Relaxed structures: Si6CSn5

A uniaxial stress strained Si6CSn5 along [100]. Positive strain is tensile. Indices refer to the conventional cell of the ordered crystal (Cm). The atoms and the rest of the lattice relaxed, so that the only stress is the imposed one.

Si6CSn5 (Cm), -2.4% uniaxial strain along [100], relaxed in PBE (GPAW):
{"group": "Cm", "cell": {"a": 16.606, "b": 3.198, "c": 9.982, "beta": 92.93}, "sites": [["C", "2a", 0.4066, 0, 0.888], ["Si", "2a", 0.091, 0, 0.8287], ["Si", "2a", 0.1719, 0, 0.6472], ["Si", "2a", 0.2761, 0.5, 0.6614], ["Si", "2a", 0.2852, 0.5, 0.0951], ["Si", "2a", 0.3448, 0.5, 0.8762], ["Si", "2a", 0.4895, 0, 0.7691], ["Sn", "2a", 0.1066, 0, 0.3972], ["Sn", "2a", 0.1424, 0, 0.0888], ["Sn", "2a", 0.291, 0.5, 0.3845], ["Sn", "2a", 0.4427, 0, 0.1165], ["Sn", "2a", 0.4523, 0, 0.4973]]}

Si6CSn5 (Cm), -1.2% uniaxial strain along [100], relaxed in PBE (GPAW):
{"group": "Cm", "cell": {"a": 16.81, "b": 3.194, "c": 9.923, "beta": 92.85}, "sites": [["C", "2a", 0.4059, 0, 0.8859], ["Si", "2a", 0.0888, 0, 0.8299], ["Si", "2a", 0.1705, 0, 0.6496], ["Si", "2a", 0.2733, 0.5, 0.6635], ["Si", "2a", 0.2861, 0.5, 0.0963], ["Si", "2a", 0.3447, 0.5, 0.8757], ["Si", "2a", 0.4886, 0, 0.7675], ["Sn", "2a", 0.1085, 0, 0.3968], ["Sn", "2a", 0.1445, 0, 0.089], ["Sn", "2a", 0.2925, 0.5, 0.3873], ["Sn", "2a", 0.4424, 0, 0.1158], ["Sn", "2a", 0.4542, 0, 0.4928]]}

Si6CSn5 (Cm), +1.2% uniaxial strain along [100], relaxed in PBE (GPAW):
{"group": "Cm", "cell": {"a": 17.218, "b": 3.188, "c": 9.814, "beta": 92.46}, "sites": [["C", "2a", 0.4048, 0, 0.881], ["Si", "2a", 0.0853, 0, 0.8332], ["Si", "2a", 0.1685, 0, 0.6543], ["Si", "2a", 0.2687, 0.5, 0.6671], ["Si", "2a", 0.2881, 0.5, 0.0974], ["Si", "2a", 0.3449, 0.5, 0.8736], ["Si", "2a", 0.4879, 0, 0.7649], ["Sn", "2a", 0.1111, 0, 0.3971], ["Sn", "2a", 0.1491, 0, 0.0896], ["Sn", "2a", 0.2949, 0.5, 0.3918], ["Sn", "2a", 0.4401, 0, 0.114], ["Sn", "2a", 0.4568, 0, 0.4858]]}

Si6CSn5 (Cm), +2.4% uniaxial strain along [100], relaxed in PBE (GPAW):
{"group": "Cm", "cell": {"a": 17.439, "b": 3.189, "c": 9.755, "beta": 97.16}, "sites": [["C", "2a", 0.4084, 0, 0.88], ["Si", "2a", 0.089, 0, 0.8347], ["Si", "2a", 0.1603, 0, 0.6477], ["Si", "2a", 0.2606, 0.5, 0.6651], ["Si", "2a", 0.3004, 0.5, 0.0954], ["Si", "2a", 0.3485, 0.5, 0.8706], ["Si", "2a", 0.4887, 0, 0.7703], ["Sn", "2a", 0.0922, 0, 0.3835], ["Sn", "2a", 0.1646, 0, 0.0953], ["Sn", "2a", 0.2912, 0.5, 0.3966], ["Sn", "2a", 0.4472, 0, 0.1189], ["Sn", "2a", 0.4489, 0, 0.4921]]}

Si6CSn5 (Cm), +2.4% uniaxial strain along [100], other dimensions held, relaxed in PBE (GPAW):
{"group": "Cm", "cell": {"a": 17.422, "b": 3.19, "c": 9.869, "beta": 92.71}, "sites": [["C", "2a", 0.4046, 0, 0.8789], ["Si", "2a", 0.0853, 0, 0.8342], ["Si", "2a", 0.1672, 0, 0.6548], ["Si", "2a", 0.2666, 0.5, 0.6676], ["Si", "2a", 0.2893, 0.5, 0.0948], ["Si", "2a", 0.345, 0.5, 0.8712], ["Si", "2a", 0.4882, 0, 0.7667], ["Sn", "2a", 0.1103, 0, 0.3973], ["Sn", "2a", 0.152, 0, 0.0892], ["Sn", "2a", 0.2964, 0.5, 0.3945], ["Sn", "2a", 0.4373, 0, 0.1124], ["Sn", "2a", 0.4577, 0, 0.4885]]}
